Relaxed structures: Al2AsSb

Biaxial strain was applied to Al2AsSb in the (001) plane. Positive strain is tensile. The atoms and the rest of the lattice relaxed, so that the only stress is the imposed one.

Al2AsSb (P-4m2), -2% biaxial strain in the (001) plane, relaxed in PBE (VASP):
{"group": "P-4m2", "cell": {"a": 4.147, "c": 6.091}, "sites": [["Al", "2g", 0, 0.5, 0.2312], ["As", "1a", 0, 0, 0], ["Sb", "1c", 0.5, 0.5, 0.5]]}

Al2AsSb (P-4m2), -1% biaxial strain in the (001) plane, relaxed in PBE (VASP):
{"group": "P-4m2", "cell": {"a": 4.19, "c": 6.036}, "sites": [["Al", "2g", 0, 0.5, 0.2312], ["As", "1a", 0, 0, 0], ["Sb", "1c", 0.5, 0.5, 0.5]]}

Al2AsSb (P-4m2), +1% biaxial strain in the (001) plane, relaxed in PBE (VASP):
{"group": "P-4m2", "cell": {"a": 4.274, "c": 5.923}, "sites": [["Al", "2g", 0, 0.5, 0.2311], ["As", "1a", 0, 0, 0], ["Sb", "1c", 0.5, 0.5, 0.5]]}

Al2AsSb (P-4m2), +2% biaxial strain in the (001) plane, relaxed in PBE (VASP):
{"group": "P-4m2", "cell": {"a": 4.317, "c": 5.865}, "sites": [["Al", "2g", 0, 0.5, 0.231], ["As", "1a", 0, 0, 0], ["Sb", "1c", 0.5, 0.5, 0.5]]}

Al2AsSb (P-4m2), +2% biaxial strain in the (001) plane, other dimensions held, relaxed in PBE (VASP):
{"group": "P-4m2", "cell": {"a": 4.317, "c": 5.98}, "sites": [["Al", "2g", 0, 0.5, 0.2315], ["As", "1a", 0, 0, 0], ["Sb", "1c", 0.5, 0.5, 0.5]]}
